Computed properties of In2TiN3 (Cmmm)

In2TiN3 was modelled from Sc2TiN3 (I4/mmm) by rearranging the Sc and Ti atoms into a pattern of space group Cmmm, then replacing Sc by In.

Method
r2SCAN: meta-GGA DFT (our DFT code), gave the structure
HSE06: hybrid DFT (our DFT code), relaxed for itself
PBEsol: plane-wave DFT (our DFT code), relaxed for itself
MACE-MPA-0: machine-learned potential, relaxed for itself

Computing times, on virtual CPUs of a shared AMD EPYC server
Method | k-points | One run
r2SCAN (our DFT code) | 8×8×8 | 2 min on 1 CPU
PBEsol (our DFT code) | 8×8×8 | 90 s on 1 CPU
r2SCAN-L (VASP) | 8×8×8 | not given
r2SCAN+SOC (our DFT code) | 8×8×8 | 2.8 min on 4 CPUs
HSE06 (our DFT code) | 8×8×8 | 3.9 min on 12 CPUs
MACE-MPA-0 | n/a | 1.2 s on 1 CPU
One run is the wall time to compute the 12-atom cell from scratch, at fixed geometry with those k-points, plus any analysis of its bands, orbitals and charges, which differs between methods.

A machine-learned potential finds that this structure, once disturbed, distorts and gains at least 8 meV per atom. HSE06 tends to make a metal's bands too wide and its moments too large, so a GGA is often nearer to measurement. The density of states is a broadened average over interpolated bands, and can be 20% or more from the value at the Fermi level itself.

Structure
The crystal is orthorhombic (Cmmm). Its primitive cell in extended XYZ format, in Å:
12
Lattice="3.1629 3.1629 0 3.2237 -3.2237 0 -1.5815 -1.5815 -6.9477" pbc="T T T"
N 0 0 -6.876
N 3.193 -0.03 -6.917
N 1.581 1.581 -4.703
N 1.612 -1.612 -4.662
N 3.193 -0.03 -2.316
N 0 0 -2.316
In 1.581 1.581 -2.316
In 1.612 -1.612 -2.316
In 3.193 -0.03 -4.616
In 3.193 -0.03 -0.016
Ti 0 0 -4.82
Ti 1.581 1.581 -6.76

Properties
Property | Method and value
Formation energy (eV/atom) | r2SCAN gives −0.354, HSE06 gives −0.170, PBEsol gives −0.267, MACE-MPA-0 gives −0.220
Volume per atom (Å³) | r2SCAN gives 11.81, HSE06 gives 11.67, PBEsol gives 11.71, MACE-MPA-0 gives 12.17
Density of states within 0.4 eV of E_F (states/eV per atom) | r2SCAN gives 0.34, HSE06 gives 0.17, PBEsol gives 0.36
Highest phonon at Γ (cm⁻¹) | PBEsol gives 559, MACE-MPA-0 gives 473

It has no band gap in r2SCAN, and the states at the Fermi level are mainly Ti d. It has none in HSE06 either.

Stability
At 0 K, r2SCAN finds a vibration that is very soft or unstable.